Relaxed structures: NaYGe2O6

Hydrostatic pressure was applied to NaYGe2O6. The atoms and the lattice relaxed at each pressure.

NaYGe2O6 (P4/mmm), unstable to distortion according to a learned potential, relaxed in PBEsol (GPAW):
{"group": "P4/mmm", "cell": {"a": 3.724, "c": 7.536}, "sites": [["Ge", "2g", 0, 0, 0.2567], ["Na", "1d", 0.5, 0.5, 0.5], ["O", "1a", 0, 0, 0], ["O", "1b", 0, 0, 0.5], ["O", "4i", 0, 0.5, 0.2218], ["Y", "1c", 0.5, 0.5, 0]]}

NaYGe2O6 (P4/mmm), at 4 GPa, relaxed in PBEsol (GPAW):
{"group": "P4/mmm", "cell": {"a": 3.7, "c": 7.491}, "sites": [["Ge", "2g", 0, 0, 0.257], ["Na", "1d", 0.5, 0.5, 0.5], ["O", "1a", 0, 0, 0], ["O", "1b", 0, 0, 0.5], ["O", "4i", 0, 0.5, 0.2226], ["Y", "1c", 0.5, 0.5, 0]]}

NaYGe2O6 (P4/mmm), at 8 GPa, relaxed in PBEsol (GPAW):
{"group": "P4/mmm", "cell": {"a": 3.677, "c": 7.45}, "sites": [["Ge", "2g", 0, 0, 0.2573], ["Na", "1d", 0.5, 0.5, 0.5], ["O", "1a", 0, 0, 0], ["O", "1b", 0, 0, 0.5], ["O", "4i", 0, 0.5, 0.2233], ["Y", "1c", 0.5, 0.5, 0]]}

NaYGe2O6 (P4/mmm), at 16 GPa, relaxed in PBEsol (GPAW):
{"group": "P4/mmm", "cell": {"a": 3.638, "c": 7.376}, "sites": [["Ge", "2g", 0, 0, 0.2577], ["Na", "1d", 0.5, 0.5, 0.5], ["O", "1a", 0, 0, 0], ["O", "1b", 0, 0, 0.5], ["O", "4i", 0, 0.5, 0.2244], ["Y", "1c", 0.5, 0.5, 0]]}
